Computed properties of ScSb3Se4TeS (Pm)

ScSb3Se4TeS was built from ScSb3Se4Te2 (Pm; itself made from Sb2Se2Te by substitution) by replacing 50% of the Te by S in an ordered pattern.

How was it computed?
The geometry is from HSE06+D3 (VASP, 450 eV cutoff) under symmetry constraints. Values from r2SCAN+D3(BJ) (VASP) follow a separate relaxation.

Computing times, on virtual CPUs of a shared Intel Xeon server
Method | k-points | One run
HSE06+D3 (VASP) | 3×4×2 | not given
r2SCAN+D3(BJ) (VASP) | 4×6×3 | not given
GLLB-SC (GPAW) | 4×6×3 | 4.3 min on 2 CPUs
LC-ωPBE (VASP) | 2×3×2 | not given
One run is the wall time to compute the 10-atom cell from scratch, at fixed geometry with those k-points, plus any analysis of its bands, orbitals and charges, which differs between methods. Semilocal runs correct the energies, forces and stresses of HSE06+D3 (VASP) for a coarse k-mesh, and a single run's time leaves them out.

Spin-orbit coupling is left out of the properties listed below, though the crystal holds Sb and Te. The formation energy's elemental references include the S8 molecule. HSE06+D3 (VASP): In tests on layered crystals, this functional mostly had a layer's own lattice within 1%, but put the layers 2 to 3% too far apart. The HSE06+D3 k-mesh is coarse, which can put its gap about 0.05 eV off.

Where are the atoms?
Monoclinic, Pm (No. 6), with a = 7.025 Å, b = 3.967 Å, c = 10.155 Å, β = 103.1°
Sc 1a (0.627, 0, 0.8403)
Se 1a (0.984, 0, 0.0112), 1a (0.243, 0, 0.6835), 1b (0.523, 1/2, 0.0001), 1b (0.733, 1/2, 0.6872)
Sb 1a (0.410, 0, 0.2225), 1b (0.103, 1/2, 0.8185), 1b (0.875, 1/2, 0.1859)
S 1a (0.766, 0, 0.3345)
Te 1b (0.295, 1/2, 0.3908)

What is known of its stability?
At 0 K, the machine-learned potential PET-OMat-S+D3(BJ) finds no imaginary vibration in a supercell of 80 atoms.

What does the calculation predict?
Property | Method and value
Band gap (eV) | HSE06+D3 gives 0.72, r2SCAN+D3(BJ) gives 0.44
Formation energy (eV/atom) | r2SCAN+D3(BJ) gives −0.674
Volume per atom (Å³) | HSE06+D3 gives 27.57, r2SCAN+D3(BJ) gives 27.33

In HSE06+D3 the gap is indirect. LC-ωPBE typically makes a semiconductor's gap 4.5 eV too wide. The hybrid LC-ωPBE in the program VASP disagrees on the band gap, giving 4.83 eV. M11-L in the program VASP has no result, as it failed a test of convergence.